Crystal record: Pb2HfTiO6 (P4/m)

Pb2HfTiO6 was built from Sr2HfTiO6 (P4/m; itself made from SrHfO3 by substitution) by replacing Sr by Pb.

Quantum ESPRESSO relaxed the cell in LDA, with GBRV 1.5 ultrasoft LDA pseudopotentials, cutoffs of 45 Ry for the orbitals and 360 Ry for the density, and Gaussian smearing of 0.02 eV. That geometry also served for G0W0@PBE (VASP). A copy was also relaxed with the machine-learned potential MACE-MPA-0.

Computing times, on virtual CPUs of a shared server
Method | k-points | One run
LDA (Quantum ESPRESSO) | 5×5×7 | 1.9 min on 4 CPUs
r2SCAN (VASP) | 5×5×7 | not given
G0W0@PBE (VASP) | 2×2×3 | not given
MACE-MPA-0 | n/a | under 1 s on 1 CPU
One run is the wall time to compute the 10-atom cell from scratch, at fixed geometry with those k-points, plus any analysis of its bands, orbitals and charges, which differs between methods.

A machine-learned potential finds that this structure, once disturbed, distorts and gains at least 31 meV per atom. The G0W0@PBE gap is rough, as its k-mesh is coarse. Spin-orbit coupling is left out of the properties listed below, though the crystal holds Pb.

Property | LDA | G0W0@PBE | MACE-MPA-0
Band gap (eV) | 2.11 | 2.61 | n/a
Formation energy (eV/atom) | −2.749 | n/a | −2.564
Volume per atom (Å³) | 12.58 | n/a | 13.41
Bulk modulus (GPa) | n/a | n/a | 170

In LDA the gap is direct; the valence edge is mainly O p and Pb s; the conduction edge is mainly Ti d.

At 0 K, MACE-MPA-0 finds it unstable, with imaginary vibration at the zone centre (down to 252i cm⁻¹).

The crystal is tetragonal (P4/m). Its primitive cell in fractional coordinates:
a, b, c = 5.577, 5.577, 4.045 Å; α, β, γ = 90°, 90°, 90°
O 0.7027 0.2181 0.5
O 0.7819 0.7027 0.5
O 0 0 0
O 0.5 0.5 0
O 0.2181 0.2973 0.5
O 0.2973 0.7819 0.5
Ti 0.5 0.5 0.5
Pb 0 0.5 0
Pb 0.5 0 0
Hf 0 0 0.5